Relaxed structures: NaBr

The crystal structure of NaBr was changed from rocksalt to zinc blende or CsCl type. The composition was held, and the atoms and the lattice relaxed within each structure's symmetry.

NaBr (F-43m), relaxed in PBEsol (VASP):
{"group": "F-43m", "cell": {"a": 6.522}, "sites": [["Br", "4d", 0.25, 0.25, 0.75], ["Na", "4a", 0, 0, 0]]}

NaBr (Pm-3m), unstable to distortion according to a learned potential, relaxed in PBEsol (VASP):
{"group": "Pm-3m", "cell": {"a": 3.655}, "sites": [["Br", "1b", 0.5, 0.5, 0.5], ["Na", "1a", 0, 0, 0]]}
